Computed properties of Cs6OBrCl3 (R-3c)

Cs6OBrCl3 was modelled from Cs6OCl4 (R-3c) by replacing 25% of the Cl by Br in an ordered pattern.

Method
PBEsol: plane-wave DFT (our DFT code), gave the structure
SevenNet-0: machine-learned potential, relaxed for itself
r2SCAN: meta-GGA DFT (our DFT code), relaxed for itself
revPBE+D3(BJ): plane-wave DFT (VASP), at the PBEsol geometry

Computing times, on virtual CPUs of a shared Intel Xeon (Granite Rapids) server
Method | k-points | One run
PBEsol (our DFT code) | 3×3×3 | 2.8 min on 1 CPU
revPBE+D3(BJ) (VASP) | 3×3×3 | not given
r2SCAN (our DFT code) | 3×3×3 | 38 s on 2 CPUs
SevenNet-0 | n/a | under 1 s on 1 CPU
One run is the wall time to compute the 22-atom cell from scratch, at fixed geometry with those k-points, plus any analysis of its bands, orbitals and charges, which differs between methods.

The formation energy's elemental references include the Br2 molecule.

Structure
Trigonal, R-3c (No. 167, hexagonal axes), with a = 13.075 Å, c = 17.049 Å
O 6b (0, 0, 0)
Br 6a (0, 0, 1/4)
Cl 18e (0, 0.6130, 1/4)
Cs 36f (0.1923, 0.1558, 0.0947)

Cs has 1 Br at 3.52, 4 Cl at 3.46 to 3.86 and 1 O at 2.82 Å.

Properties
Property | Method and value
Band gap (eV) | PBEsol gives 2.25, r2SCAN gives 2.52, revPBE+D3(BJ) gives 2.51
Formation energy (eV/atom) | PBEsol gives −1.757, SevenNet-0 gives −1.730, r2SCAN gives −1.937
Volume per atom (Å³) | PBEsol gives 38.24, SevenNet-0 gives 42.25, r2SCAN gives 40.01
Bulk modulus (GPa) | PBEsol gives 12
Harmonic-mean electron mass (m_e) | PBEsol gives 0.381, r2SCAN gives 0.415
Shear modulus (GPa) | PBEsol gives 6
Debye temperature from elasticity (K) | PBEsol gives 125

In PBEsol the gap is direct; the valence edge is mainly O p; the conduction edge is mainly Cs s.

Stability
At 0 K, PBEsol finds no imaginary vibration at the zone centre, though SevenNet-0 finds a vibration that is very soft or unstable. Its PBEsol energy of mixing from Cs6OCl4 and Cs6OBr4 in the R-3c structure is +6 meV/atom.